Relaxed structures: HgZn7SeTe7

One point defect at a time was put into HgZn7SeTe7: Zn vacancy (site 2 of 7); Te vacancy (site 2 of 7). The perfect cell has 32 atoms. Its lattice was held, and the atoms relaxed.

HgZn7SeTe7 (Pm), relaxed in PBEsol (our DFT code):
{"group": "Pm", "cell": {"a": 7.417, "b": 4.283, "c": 14.081, "beta": 90.05}, "sites": [["Hg", "1b", 0.335, 0.5, 0.2479], ["Se", "1a", 0.8332, 0, 0.0613], ["Te", "1a", 0.1479, 0, 0.3207], ["Te", "1a", 0.1637, 0, 0.8124], ["Te", "1a", 0.8294, 0, 0.5649], ["Te", "1b", 0.3324, 0.5, 0.0518], ["Te", "1b", 0.3371, 0.5, 0.5645], ["Te", "1b", 0.67, 0.5, 0.817], ["Te", "1b", 0.6862, 0.5, 0.3105], ["Zn", "1a", 0.1495, 0, 0.9998], ["Zn", "1a", 0.1639, 0, 0.5062], ["Zn", "1a", 0.8308, 0, 0.7506], ["Zn", "1a", 0.8343, 0, 0.2373], ["Zn", "1b", 0.3356, 0.5, 0.7524], ["Zn", "1b", 0.6696, 0.5, 0.4978], ["Zn", "1b", 0.6815, 0.5, 0.0048]]}

HgZn7SeTe7 (Pm), relaxed in r2SCAN+D3(BJ) (our DFT code):
{"group": "Pm", "cell": {"a": 7.431, "b": 4.287, "c": 14.119, "beta": 90.05}, "sites": [["Hg", "1b", 0.335, 0.5, 0.2474], ["Se", "1a", 0.8333, 0, 0.0616], ["Te", "1a", 0.1479, 0, 0.3209], ["Te", "1a", 0.1637, 0, 0.8124], ["Te", "1a", 0.8294, 0, 0.5651], ["Te", "1b", 0.3324, 0.5, 0.0516], ["Te", "1b", 0.3371, 0.5, 0.5646], ["Te", "1b", 0.67, 0.5, 0.8172], ["Te", "1b", 0.686, 0.5, 0.3107], ["Zn", "1a", 0.1492, 0, 0.9997], ["Zn", "1a", 0.1637, 0, 0.5062], ["Zn", "1a", 0.8308, 0, 0.7506], ["Zn", "1a", 0.8346, 0, 0.2375], ["Zn", "1b", 0.3357, 0.5, 0.7523], ["Zn", "1b", 0.6695, 0.5, 0.4978], ["Zn", "1b", 0.6817, 0.5, 0.0048]]}

HgZn7SeTe7 (Pm), relaxed in LDA (CP2K):
{"group": "Pm", "cell": {"a": 7.366, "b": 4.253, "c": 13.992, "beta": 90.05}, "sites": [["Hg", "1b", 0.335, 0.5, 0.2478], ["Se", "1a", 0.8331, 0, 0.0613], ["Te", "1a", 0.1474, 0, 0.321], ["Te", "1a", 0.1637, 0, 0.8122], ["Te", "1a", 0.8293, 0, 0.565], ["Te", "1b", 0.3322, 0.5, 0.0515], ["Te", "1b", 0.3373, 0.5, 0.5645], ["Te", "1b", 0.67, 0.5, 0.8172], ["Te", "1b", 0.6869, 0.5, 0.3105], ["Zn", "1a", 0.1491, 0, 0.9996], ["Zn", "1a", 0.1638, 0, 0.5064], ["Zn", "1a", 0.8307, 0, 0.7508], ["Zn", "1a", 0.8344, 0, 0.2372], ["Zn", "1b", 0.3358, 0.5, 0.7524], ["Zn", "1b", 0.6698, 0.5, 0.4977], ["Zn", "1b", 0.6816, 0.5, 0.0049]]}

A neutral Zn vacancy (site 2 of 7) in HgZn7SeTe7 (Pm), 32-atom cell, relaxed in r2SCAN (our DFT code):
31
Lattice="-7.4784 4.3149 0.0031 7.4784 4.3149 -0.0031 0.0059 -4.3149 -14.1995" pbc="T T T"
Zn 2.385 -2.139 -14.185
Zn -1.107 0 -14.159
Zn 2.385 2.139 -14.185
Zn 6.387 0 -14.114
Te -5.064 2.075 -11.562
Te 2.415 2.24 -11.565
Te -1.224 0 -11.511
Te -1.108 4.315 -11.489
Zn 1.326 0 -10.711
Zn 4.934 2.101 -10.727
Zn -2.544 2.214 -10.724
Te 1.294 4.315 -8.231
Te 1.3 0 -8.041
Te 4.956 2.141 -8.029
Te -2.522 2.174 -8.026
Zn -1.216 0 -7.256
Zn -1.116 4.315 -7.231
Zn -5.058 2.071 -7.106
Zn 2.42 2.244 -7.109
Te -1.105 0 -4.582
Te -1.104 4.315 -4.568
Te -5.133 2.156 -4.418
Te 2.345 2.159 -4.421
Hg -2.508 2.154 -3.478
Hg 4.971 2.161 -3.481
Zn 1.235 0 -3.334
Zn 1.236 4.315 -3.339
Se -6.226 4.315 -0.859
Se 1.242 4.315 -0.861
Te -2.482 2.15 -0.714
Te -2.482 6.48 -0.714

A neutral Zn vacancy (site 2 of 7) in HgZn7SeTe7 (Pm), 32-atom cell, relaxed in PBEsol (our DFT code):
31
Lattice="-7.4166 4.2828 0.0031 7.4166 4.2828 -0.0031 0.0059 -4.2828 -14.0812" pbc="T T T"
Zn 2.361 -2.13 -14.052
Zn 2.361 2.13 -14.052
Zn -1.1 0 -14.035
Zn 6.339 0 -13.983
Te -1.214 0 -11.407
Te -5.048 2.017 -11.442
Te 2.369 2.266 -11.445
Te -1.051 4.283 -11.37
Zn 4.886 2.074 -10.653
Zn 1.33 0 -10.636
Zn -2.53 2.209 -10.649
Te 1.286 4.283 -8.216
Te 1.296 0 -7.981
Te 4.913 2.123 -7.97
Te -2.504 2.16 -7.967
Zn -1.205 0 -7.206
Zn -1.099 4.283 -7.178
Zn -5.019 2.049 -7.052
Zn 2.397 2.234 -7.055
Te -1.097 0 -4.552
Te -1.091 4.283 -4.535
Te -5.093 2.136 -4.388
Te 2.323 2.147 -4.391
Hg -2.485 2.138 -3.447
Hg 4.931 2.145 -3.45
Zn 1.226 0 -3.31
Zn 1.228 4.283 -3.298
Se -6.172 4.283 -0.851
Se 1.236 4.283 -0.838
Te -2.466 2.13 -0.7
Te -2.466 6.436 -0.7

A neutral Zn vacancy (site 2 of 7) in HgZn7SeTe7 (Pm), 32-atom cell, relaxed in r2SCAN+D3(BJ) (our DFT code):
31
Lattice="-7.4308 4.2869 0.0034 7.4308 4.2869 -0.0034 0.0064 -4.2869 -14.119" pbc="T T T"
Zn 2.366 -2.129 -14.101
Zn -1.099 0 -14.073
Zn 2.366 2.129 -14.101
Zn 6.352 0 -14.027
Te -5.043 2.04 -11.488
Te 2.388 2.247 -11.492
Te -1.215 0 -11.44
Te -1.076 4.287 -11.412
Zn 1.327 0 -10.655
Zn 4.899 2.082 -10.672
Zn -2.532 2.205 -10.668
Te 1.287 4.287 -8.209
Te 1.296 0 -7.998
Te 4.922 2.126 -7.987
Te -2.508 2.161 -7.984
Zn -1.207 0 -7.222
Zn -1.105 4.287 -7.195
Zn -5.026 2.054 -7.066
Zn 2.404 2.233 -7.069
Te -1.098 0 -4.563
Te -1.094 4.287 -4.548
Te -5.101 2.14 -4.397
Te 2.33 2.147 -4.401
Hg -2.491 2.141 -3.452
Hg 4.94 2.146 -3.455
Zn 1.227 0 -3.319
Zn 1.229 4.287 -3.314
Se -6.185 4.287 -0.858
Se 1.235 4.287 -0.85
Te -2.469 2.134 -0.703
Te -2.469 6.44 -0.703

A neutral Zn vacancy (site 2 of 7) in HgZn7SeTe7 (Pm), 32-atom cell, relaxed in LDA (CP2K):
31
Lattice="-7.3664 4.2526 0.0034 7.3664 4.2526 -0.0034 0.0064 -4.2526 -13.9915" pbc="T T T"
Zn 2.344 -2.114 -13.967
Zn 2.344 2.114 -13.967
Zn -1.091 0 -13.945
Zn 6.298 0 -13.897
Te -5.012 1.999 -11.371
Te 2.354 2.254 -11.374
Te -1.203 0 -11.332
Te -1.039 4.253 -11.298
Zn 1.323 0 -10.567
Zn 4.857 2.062 -10.582
Zn -2.509 2.191 -10.579
Te 1.277 4.253 -8.168
Te 1.287 0 -7.931
Te -2.488 2.144 -7.916
Te 4.879 2.108 -7.919
Zn -1.197 0 -7.158
Zn -1.094 4.253 -7.134
Zn -4.985 2.036 -7.006
Zn 2.381 2.217 -7.01
Te -1.087 0 -4.524
Te -1.079 4.253 -4.51
Te -5.064 2.12 -4.361
Te 2.303 2.132 -4.364
Hg -2.471 2.125 -3.425
Hg 4.896 2.127 -3.428
Zn 1.218 0 -3.289
Zn 1.22 4.253 -3.274
Se -6.13 4.253 -0.845
Se 1.227 4.253 -0.83
Te -2.449 2.115 -0.69
Te -2.449 6.39 -0.69

A neutral Te vacancy (site 2 of 7) in HgZn7SeTe7 (Pm), 32-atom cell, relaxed in r2SCAN (our DFT code):
31
Lattice="-7.4784 4.3149 0.0031 7.4784 4.3149 -0.0031 0.0059 -4.3149 -14.1995" pbc="T T T"
Zn 2.295 -2.207 -14.188
Zn 2.295 2.207 -14.188
Zn -1.159 0 -14.149
Te 6.021 0 -11.607
Te -1.298 0 -11.505
Te -5.223 2.014 -11.488
Te 2.255 2.301 -11.491
Zn 1.25 0 -10.741
Zn -2.687 2.131 -10.731
Zn 4.791 2.184 -10.734
Zn 0.831 4.315 -10.135
Te 5.065 2.128 -8.066
Te -2.413 2.187 -8.063
Te 1.241 0 -8.043
Zn -0.517 4.315 -8.045
Zn -1.267 0 -7.097
Zn 2.809 1.726 -6.882
Zn -4.669 2.589 -6.879
Te -0.891 4.315 -4.877
Te -1.151 0 -4.49
Te 2.456 2.145 -4.353
Te -5.023 2.17 -4.35
Hg 5.157 1.947 -3.525
Hg -2.321 2.368 -3.522
Zn 1.223 0 -3.406
Zn 1.211 4.315 -3.348
Se -6.323 4.315 -0.888
Se 1.205 4.315 -0.842
Te -2.564 2.193 -0.744
Te -2.564 6.437 -0.744
Zn 6.259 4.315 -0.051

A neutral Te vacancy (site 2 of 7) in HgZn7SeTe7 (Pm), 32-atom cell, relaxed in PBEsol (our DFT code):
31
Lattice="-7.4166 4.2828 0.0031 7.4166 4.2828 -0.0031 0.0059 -4.2828 -14.0812" pbc="T T T"
Zn 2.285 -2.191 -14.07
Zn 2.285 2.191 -14.07
Zn -1.141 0 -14.029
Te 5.982 0 -11.502
Te -1.284 0 -11.404
Te -5.183 1.983 -11.387
Te 2.234 2.299 -11.39
Zn 1.251 0 -10.662
Zn -2.665 2.116 -10.639
Zn 4.752 2.166 -10.643
Zn 0.825 4.283 -10.023
Te 1.216 0 -7.992
Te 5.036 2.096 -7.997
Te -2.381 2.187 -7.994
Zn -0.501 4.283 -7.916
Zn -1.266 0 -7.047
Zn 2.773 1.718 -6.837
Zn -4.643 2.565 -6.834
Te -0.888 4.283 -4.866
Te -1.147 0 -4.454
Te 2.424 2.131 -4.317
Te -4.993 2.152 -4.314
Hg 5.099 1.938 -3.513
Hg -2.318 2.345 -3.509
Zn 1.212 0 -3.375
Zn 1.192 4.283 -3.319
Se -6.263 4.283 -0.879
Se 1.204 4.283 -0.83
Te -2.536 2.179 -0.743
Te -2.536 6.387 -0.743
Zn 6.214 4.283 -0.052

A neutral Te vacancy (site 2 of 7) in HgZn7SeTe7 (Pm), 32-atom cell, relaxed in r2SCAN+D3(BJ) (our DFT code):
31
Lattice="-7.4308 4.2869 0.0034 7.4308 4.2869 -0.0034 0.0064 -4.2869 -14.119" pbc="T T T"
Zn 2.28 -2.194 -14.106
Zn -1.148 0 -14.069
Zn 2.28 2.194 -14.106
Te 6.008 0 -11.532
Te -1.286 0 -11.442
Te -5.189 1.991 -11.419
Te 2.241 2.296 -11.422
Zn 1.25 0 -10.688
Zn -2.667 2.122 -10.674
Zn 4.764 2.165 -10.678
Zn 0.835 4.287 -10.02
Te 1.217 0 -8.009
Te 5.03 2.105 -8.024
Te -2.401 2.182 -8.02
Zn -0.495 4.287 -7.917
Zn -1.275 0 -7.067
Zn 2.767 1.734 -6.863
Zn -4.663 2.553 -6.86
Te -0.874 4.287 -4.879
Te -1.148 0 -4.471
Te 2.438 2.133 -4.338
Te -4.993 2.154 -4.334
Hg 5.122 1.929 -3.51
Hg -2.308 2.358 -3.507
Zn 1.213 0 -3.39
Zn 1.211 4.287 -3.331
Se -6.279 4.287 -0.888
Se 1.2 4.287 -0.839
Te -2.548 2.178 -0.742
Te -2.548 6.396 -0.742
Zn 6.227 4.287 -0.046

A neutral Te vacancy (site 2 of 7) in HgZn7SeTe7 (Pm), 32-atom cell, relaxed in LDA (CP2K):
31
Lattice="-7.3664 4.2526 0.0034 7.3664 4.2526 -0.0034 0.0064 -4.2526 -13.9915" pbc="T T T"
Zn 2.266 -2.176 -13.978
Zn 2.266 2.176 -13.978
Zn -1.132 0 -13.942
Te 5.945 0 -11.426
Te -1.275 0 -11.334
Te -5.149 1.968 -11.31
Te 2.218 2.285 -11.314
Zn 1.24 0 -10.59
Zn -2.646 2.1 -10.57
Zn 4.72 2.152 -10.573
Zn 0.817 4.253 -9.952
Te 1.207 0 -7.943
Te 5.005 2.079 -7.947
Te -2.362 2.174 -7.943
Zn -0.492 4.253 -7.856
Zn -1.256 0 -7.006
Zn 2.745 1.72 -6.803
Zn -4.622 2.533 -6.8
Te -0.862 4.253 -4.846
Te -1.139 0 -4.427
Te -4.961 2.139 -4.289
Te 2.405 2.114 -4.292
Hg 5.063 1.919 -3.495
Hg -2.303 2.333 -3.492
Zn 1.201 0 -3.348
Zn 1.199 4.253 -3.296
Se -6.221 4.253 -0.872
Se 1.197 4.253 -0.823
Te -2.52 2.164 -0.735
Te -2.52 6.341 -0.735
Zn 6.172 4.253 -0.049
